Relaxed structures: Ba3Pd3Cu

The outermost plane of Pd on both faces of a (001) film of Ba3Pd3Cu was replaced by Ni, Pt or Au. The film has 14 atoms in its cell. They relaxed, at the in-plane lattice that an earlier step gave it.

A (001) film of Ba3Pd3Cu, about 15 Å thick (on the ordered crystal's own axes), relaxed in PBEsol:
14
Lattice="4.3575 0 0 -2.1788 5.7403 0 0 0 25.5782" pbc="T T F"
Ba 0 1.347 6.4
Pd 0 4.818 6.76
Ba 2.179 4.073 8.838
Pd 2.179 0.797 8.863
Cu 0 5.103 11.007
Ba 0 1.76 11.153
Pd 2.179 4.678 12.228
Pd 2.179 0.399 13.35
Ba 0 3.318 14.425
Cu 2.179 5.715 14.571
Ba 2.179 1.005 16.74
Pd 2.179 4.28 16.716
Pd 0 0.259 18.818
Ba 0 3.73 19.178

A (001) film of Ba3Pd3Cu, about 15 Å thick (on the ordered crystal's own axes), with Au for the outermost Pd, relaxed in PBEsol:
14
Lattice="4.3575 0 0 -2.1788 5.7403 0 0 0 25.7799" pbc="T T F"
Ba 0 1.442 6.552
Au 0 4.741 6.73
Pd 2.179 0.796 8.893
Ba 2.179 4.104 9.024
Cu 0 5.113 11.109
Ba 0 1.763 11.262
Pd 2.179 4.659 12.334
Pd 2.179 0.418 13.445
Ba 0 3.314 14.518
Cu 2.179 5.705 14.671
Ba 2.179 0.973 16.756
Pd 2.179 4.281 16.886
Au 0 0.336 19.049
Ba 0 3.635 19.228
